Triclinic AlGa3Si4O14 from first principles

This crystal was derived from Al2Ge2O7 (C2/c) by replacing 75% of the Al by Ga in an ordered pattern, then replacing Ge by Si.

How was it computed?
Structure relaxed by PBEsol in the program VASP. Also run on that structure: the hybrid HSE06 (VASP). Relaxed separately: the machine-learned potential SevenNet-0.

Computing times, on virtual CPUs of a shared Intel Xeon server
Method | k-points | One run
PBEsol (VASP) | 4×4×3 | 4 min on 2 CPUs
r2SCAN (VASP) | 4×4×3 | 3.8 min on 4 CPUs
HSE12s (VASP) | 3×3×1 | 4.4 min on 12 CPUs
HSE06 (VASP) | 3×3×1 | 4.6 min on 12 CPUs
HSE06+BSE (VASP) | 5×5×3 | 50 min on 16 CPUs
SevenNet-0 | n/a | under 1 s on 1 CPU
One run is the wall time to compute the 22-atom cell from scratch, at fixed geometry with those k-points, plus any analysis of its bands, orbitals and charges, which differs between methods. The time of a method with +BSE in its name includes its semilocal bands and screening, but not the run whose gap it borrows.

Where are the atoms?
The crystal is triclinic (P1). Its primitive cell in POSCAR format:
AlGa3Si4O14
1.0
3.4784 -3.9336 -0.0526
3.4871 3.9426 -0.0626
-3.4816 -0.016 8.874
O Ga Al Si
14 3 1 4
Direct
0.3006 0.7022 0.7503
0.6883 0.3131 0.2497
0.0316 0.2028 0.6082
0.9918 0.7987 0.3944
0.7981 0.9751 0.8873
0.2015 0.0201 0.1082
0.9442 0.4813 0.8605
0.055 0.514 0.1383
0.5096 0.0546 0.6348
0.483 0.9567 0.3663
0.7728 0.6078 0.5989
0.2078 0.3633 0.3952
0.3942 0.2313 0.8994
0.6182 0.7821 0.1079
0.1147 0.2531 0.978
0.8856 0.7443 0.0213
0.7492 0.8888 0.5219
0.2536 0.1051 0.4788
0.9918 0.4884 0.2972
0.008 0.5074 0.702
0.5077 0.0143 0.2062
0.4925 0.9955 0.7953

What is known of its stability?
At 0 K, SevenNet-0 finds no imaginary vibration at the zone centre.

What does the calculation predict?
Band gap (eV): PBEsol gives 4.12, HSE06 gives 6.14
Formation energy (eV/atom): PBEsol gives −2.573, SevenNet-0 gives −2.508
Volume per atom (Å³): PBEsol gives 10.99, SevenNet-0 gives 11.35
Bulk modulus (GPa): SevenNet-0 gives 111

In PBEsol the gap is direct; the valence edge is mainly O p; the conduction edge is mainly O s and Ga s. Excitons were added by the Bethe-Salpeter equation (HSE06+BSE, in VASP), on r2SCAN bands moved rigidly to the gap of HSE06. In tests, such excitons' binding energies lay 10 to 90% above those of published calculations. The ions are held still. In a polar crystal their screening weakens the real binding, at times severalfold if it is well under 1 eV. The equation's k-mesh and limited bands can put its refractive index 5% off, or 10% near the absorption edge. HSE06's gap is often 1 to 3 eV too narrow in a wide-gap crystal, and about 1 eV in a thin film, which puts the excitons too low by as much, and an index up to 15% too high. In HSE06+BSE, the lowest direct exciton's binding energy is 0.80 eV and the mean refractive index at 589 nm is 1.72. The binding energy counts from the smallest direct gap, and that exciton is dark or weak.